Relaxed structures: Hf6Al3CN2

In Hf6Al3CN2, every Hf atom was replaced by Ti or Zr. Each began in the structure of Hf6Al3CN2, and the atoms and the lattice relaxed within its symmetry.

Hf6Al3CN2 (C2/m), relaxed in r2SCAN+D3(BJ) (our DFT code):
{"group": "C2/m", "cell": {"a": 5.526, "b": 9.569, "c": 7.377, "beta": 104.43}, "sites": [["Al", "2a", 0, 0, 0], ["Al", "4g", 0, 0.333, 0], ["C", "2d", 0, 0.5, 0.5], ["Hf", "4i", 0.2259, 0, 0.6783], ["Hf", "8j", 0.2259, 0.3334, 0.6783], ["N", "4h", 0, 0.1666, 0.5]]}

Hf6Al3CN2 (C2/m), relaxed in HSE12s (our DFT code):
{"group": "C2/m", "cell": {"a": 5.554, "b": 9.62, "c": 7.407, "beta": 104.45}, "sites": [["Al", "2a", 0, 0, 0], ["Al", "4g", 0, 0.333, 0], ["C", "2d", 0, 0.5, 0.5], ["Hf", "4i", 0.2255, 0, 0.6768], ["Hf", "8j", 0.2254, 0.3334, 0.6767], ["N", "4h", 0, 0.1666, 0.5]]}

Hf6Al3CN2 (C2/m), relaxed in AM05 (SIESTA):
{"group": "C2/m", "cell": {"a": 5.509, "b": 9.539, "c": 7.385, "beta": 104.37}, "sites": [["Al", "2a", 0, 0, 0], ["Al", "4g", 0, 0.3336, 0], ["C", "2d", 0, 0.5, 0.5], ["Hf", "4i", 0.2253, 0, 0.6768], ["Hf", "8j", 0.2256, 0.3333, 0.6771], ["N", "4h", 0, 0.1667, 0.5]]}

Ti6Al3CN2 (C2/m), relaxed in PBEsol (our DFT code):
{"group": "C2/m", "cell": {"a": 5.172, "b": 8.957, "c": 7.045, "beta": 104.16}, "sites": [["Al", "2a", 0, 0, 0], ["Al", "4g", 0, 0.3343, 0], ["C", "2d", 0, 0.5, 0.5], ["N", "4h", 0, 0.1667, 0.5], ["Ti", "4i", 0.2201, 0, 0.6677], ["Ti", "8j", 0.2238, 0.3321, 0.668]]}

Ti6Al3CN2 (C2/m), relaxed in r2SCAN+D3(BJ) (our DFT code):
{"group": "C2/m", "cell": {"a": 5.172, "b": 8.954, "c": 7.039, "beta": 104.15}, "sites": [["Al", "2a", 0, 0, 0], ["Al", "4g", 0, 0.334, 0], ["C", "2d", 0, 0.5, 0.5], ["N", "4h", 0, 0.1667, 0.5], ["Ti", "4i", 0.2211, 0, 0.6697], ["Ti", "8j", 0.2242, 0.3323, 0.67]]}

Ti6Al3CN2 (C2/m), relaxed in HSE06 (our DFT code):
{"group": "C2/m", "cell": {"a": 5.178, "b": 8.971, "c": 7.047, "beta": 104.19}, "sites": [["Al", "2a", 0, 0, 0], ["Al", "4g", 0, 0.3336, 0], ["C", "2d", 0, 0.5, 0.5], ["N", "4h", 0, 0.1666, 0.5], ["Ti", "4i", 0.221, 0, 0.6682], ["Ti", "8j", 0.2236, 0.3325, 0.6683]]}

Ti6Al3CN2 (C2/m), relaxed in HSE12s (our DFT code):
{"group": "C2/m", "cell": {"a": 5.165, "b": 8.949, "c": 7.04, "beta": 104.17}, "sites": [["Al", "2a", 0, 0, 0], ["Al", "4g", 0, 0.3335, 0], ["C", "2d", 0, 0.5, 0.5], ["N", "4h", 0, 0.1666, 0.5], ["Ti", "4i", 0.221, 0, 0.6681], ["Ti", "8j", 0.2235, 0.3325, 0.6682]]}

Ti6Al3CN2 (C2/m), relaxed in AM05 (SIESTA):
{"group": "C2/m", "cell": {"a": 5.169, "b": 8.951, "c": 7.064, "beta": 104.11}, "sites": [["Al", "2a", 0, 0, 0], ["Al", "4g", 0, 0.3341, 0], ["C", "2d", 0, 0.5, 0.5], ["N", "4h", 0, 0.1667, 0.5], ["Ti", "4i", 0.2206, 0, 0.6682], ["Ti", "8j", 0.2238, 0.3323, 0.6684]]}

Zr6Al3CN2 (C2/m), relaxed in PBEsol (our DFT code):
{"group": "C2/m", "cell": {"a": 5.604, "b": 9.704, "c": 7.447, "beta": 104.52}, "sites": [["Al", "2a", 0, 0, 0], ["Al", "4g", 0, 0.3348, 0], ["C", "2d", 0, 0.5, 0.5], ["N", "4h", 0, 0.1668, 0.5], ["Zr", "4i", 0.2237, 0, 0.6756], ["Zr", "8j", 0.226, 0.3326, 0.6763]]}

Zr6Al3CN2 (C2/m), relaxed in r2SCAN+D3(BJ) (our DFT code):
{"group": "C2/m", "cell": {"a": 5.625, "b": 9.738, "c": 7.445, "beta": 104.54}, "sites": [["Al", "2a", 0, 0, 0], ["Al", "4g", 0, 0.3341, 0], ["C", "2d", 0, 0.5, 0.5], ["N", "4h", 0, 0.1667, 0.5], ["Zr", "4i", 0.2248, 0, 0.6776], ["Zr", "8j", 0.2262, 0.3329, 0.678]]}

Zr6Al3CN2 (C2/m), relaxed in HSE06 (our DFT code):
{"group": "C2/m", "cell": {"a": 5.626, "b": 9.752, "c": 7.461, "beta": 104.61}, "sites": [["Al", "2a", 0, 0, 0], ["Al", "4g", 0, 0.3337, 0], ["C", "2d", 0, 0.5, 0.5], ["N", "4h", 0, 0.1667, 0.5], ["Zr", "4i", 0.2248, 0, 0.6761], ["Zr", "8j", 0.226, 0.333, 0.6762]]}

Zr6Al3CN2 (C2/m), relaxed in HSE12s (our DFT code):
{"group": "C2/m", "cell": {"a": 5.625, "b": 9.74, "c": 7.458, "beta": 104.52}, "sites": [["Al", "2a", 0, 0, 0], ["Al", "4g", 0, 0.3338, 0], ["C", "2d", 0, 0.5, 0.5], ["N", "4h", 0, 0.1666, 0.5], ["Zr", "4i", 0.2243, 0, 0.6758], ["Zr", "8j", 0.2255, 0.333, 0.6759]]}

Zr6Al3CN2 (C2/m), relaxed in AM05 (SIESTA):
{"group": "C2/m", "cell": {"a": 5.6, "b": 9.698, "c": 7.468, "beta": 104.47}, "sites": [["Al", "2a", 0, 0, 0], ["Al", "4g", 0, 0.3345, 0], ["C", "2d", 0, 0.5, 0.5], ["N", "4h", 0, 0.1668, 0.5], ["Zr", "4i", 0.2243, 0, 0.6759], ["Zr", "8j", 0.2258, 0.3329, 0.6765]]}

Ti6Al3CN2 (C2/m), held on the lattice of Hf6Al3CN2, relaxed in r2SCAN (our DFT code):
{"group": "C2/m", "cell": {"a": 5.546, "b": 9.606, "c": 7.408, "beta": 104.45}, "sites": [["Al", "2a", 0, 0, 0], ["Al", "4g", 0, 0.3351, 0], ["C", "2d", 0, 0.5, 0.5], ["N", "4h", 0, 0.1667, 0.5], ["Ti", "4i", 0.2158, 0, 0.6545], ["Ti", "8j", 0.2191, 0.3323, 0.6543]]}

Ti6Al3CN2 (C2/m), held on the lattice of Hf6Al3CN2, relaxed in PBEsol (our DFT code):
{"group": "C2/m", "cell": {"a": 5.516, "b": 9.552, "c": 7.38, "beta": 104.4}, "sites": [["Al", "2a", 0, 0, 0], ["Al", "4g", 0, 0.3355, 0], ["C", "2d", 0, 0.5, 0.5], ["N", "4h", 0, 0.1667, 0.5], ["Ti", "4i", 0.2147, 0, 0.6529], ["Ti", "8j", 0.2188, 0.332, 0.6527]]}

Ti6Al3CN2 (C2/m), held on the lattice of Hf6Al3CN2, relaxed in r2SCAN+D3(BJ) (our DFT code):
{"group": "C2/m", "cell": {"a": 5.526, "b": 9.569, "c": 7.377, "beta": 104.43}, "sites": [["Al", "2a", 0, 0, 0], ["Al", "4g", 0, 0.335, 0], ["C", "2d", 0, 0.5, 0.5], ["N", "4h", 0, 0.1667, 0.5], ["Ti", "4i", 0.2161, 0, 0.6556], ["Ti", "8j", 0.2194, 0.3323, 0.6555]]}

Ti6Al3CN2 (C2/m), held on the lattice of Hf6Al3CN2, relaxed in HSE06 (our DFT code):
{"group": "C2/m", "cell": {"a": 5.555, "b": 9.622, "c": 7.405, "beta": 104.47}, "sites": [["Al", "2a", 0, 0, 0], ["Al", "4g", 0, 0.3361, 0], ["C", "2d", 0, 0.5, 0.5], ["N", "4h", 0, 0.1668, 0.5], ["Ti", "4i", 0.2142, 0, 0.6518], ["Ti", "8j", 0.2182, 0.3321, 0.6514]]}

Ti6Al3CN2 (C2/m), held on the lattice of Hf6Al3CN2, relaxed in HSE12s (our DFT code):
{"group": "C2/m", "cell": {"a": 5.554, "b": 9.621, "c": 7.407, "beta": 104.47}, "sites": [["Al", "2a", 0, 0, 0], ["Al", "4g", 0, 0.3362, 0], ["C", "2d", 0, 0.5, 0.5], ["N", "4h", 0, 0.1668, 0.5], ["Ti", "4i", 0.2138, 0, 0.6512], ["Ti", "8j", 0.2182, 0.332, 0.6508]]}

Ti6Al3CN2 (C2/m), held on the lattice of Hf6Al3CN2, relaxed in AM05 (SIESTA):
{"group": "C2/m", "cell": {"a": 5.509, "b": 9.538, "c": 7.384, "beta": 104.36}, "sites": [["Al", "2a", 0, 0, 0], ["Al", "4g", 0, 0.3352, 0], ["C", "2d", 0, 0.5, 0.5], ["N", "4h", 0, 0.1667, 0.5], ["Ti", "4i", 0.2155, 0, 0.6543], ["Ti", "8j", 0.219, 0.3322, 0.6542]]}
